LuAlTa2N4O2 (Fmm2)

LuAlTa2N4O2 was derived from LaTaN2O (C2/m) by replacing 50% of the La by Lu in an ordered pattern, then replacing La by Al.

The geometry is from r2SCAN (VASP, 520 eV cutoff) under symmetry constraints. Single-point runs followed with the hybrid HSE06 (VASP). Values from PBEsol (VASP) follow a separate relaxation.

Computing times, on virtual CPUs of a shared Intel Xeon server
Method | k-points | One run
r2SCAN (VASP) | 6×6×6 | 3.2 min on 2 CPUs
PBEsol (VASP) | 6×6×6 | 2.5 min on 1 CPU
r2SCAN+rVV10 (VASP) | 6×6×6 | 8.3 min on 1 CPU
mBEEF (VASP) | 6×6×6 | 6.1 min on 1 CPU
LC-ωPBE (VASP) | 3×3×3 | 4.4 min on 16 CPUs
HSE06 (VASP) | 3×3×3 | 7.7 min on 16 CPUs
One run is the wall time to compute the 10-atom cell from scratch, at fixed geometry with those k-points, plus any analysis of its bands, orbitals and charges, which differs between methods. Semilocal runs correct the energies, forces and stresses of HSE06 (VASP) for a coarse k-mesh, and a single run's time leaves them out.

A machine-learned potential finds that this structure, once disturbed, distorts and gains at least 291 meV per atom. Optical values are for the mean permittivity over polarisations, from direct transitions, broadened by 0.1 eV or more, and lack excitons, local fields and phonons. They have a k-mesh of their own (10×10×10), which can leave them a few per cent off. For HSE06 they come from the transitions of r2SCAN, all moved by the difference between the direct gaps, which can jump by a few tenths of an eV where that gap changes its k-point or its bands. The onset of absorption is not the band gap. In tests on known crystals, it was typically 23% too low in PBEsol and 8% too low in r2SCAN, but 9% too high with the hybrid HSE06. In tests on transparent crystals, the index at 589 nm was typically 11% too high in PBEsol and 6% too high in r2SCAN, and 3 or 4% off with the hybrid HSE06. The HSE06 k-mesh is coarse, which can put its gap about 0.1 eV off.

Orthorhombic, Fmm2 (No. 42), with a = 7.574 Å, b = 7.725 Å, c = 8.412 Å
N 8b (1/4, 1/4, 0.260), 8d (0.173, 0, 0.016)
O 8c (0, 0.323, 0.032)
Lu 4a (0, 0, 0.747)
Al 4a (0, 0, 0.164)
Ta 8b (1/4, 1/4, 0.487)

Lu has 6 N at 2.62 to 2.71 and 2 O at 2.27 Å; Ta has 4 N at 1.91 to 2.30 and 2 O at 2.01 Å.

Property | r2SCAN | HSE06 | PBEsol
Band gap (eV) | 0.06 | 0.50 | 0.00
Formation energy (eV/atom) | −1.645 | n/a | −1.515
Volume per atom (Å³) | 12.30 | n/a | 12.07
Onset of strong absorption (10 per μm), in eV | 2.30 | 2.54 | n/a
Reflectance at 589 nm (%) | 28.4 | 26.7 | 33.4
Refractive index at 589 nm | 3.23 | 3.12 | 3.61

The r2SCAN gap is so narrow that the bands may be crossed or inverted. LC-ωPBE typically makes a semiconductor's gap 4.5 eV too wide. The hybrid LC-ωPBE in the program VASP disagrees on the band gap, giving 5.10 eV.

At 0 K, the machine-learned potential MACE-MPA-0+D3(BJ) finds it unstable, with imaginary vibration at the zone centre (down to 292i cm⁻¹).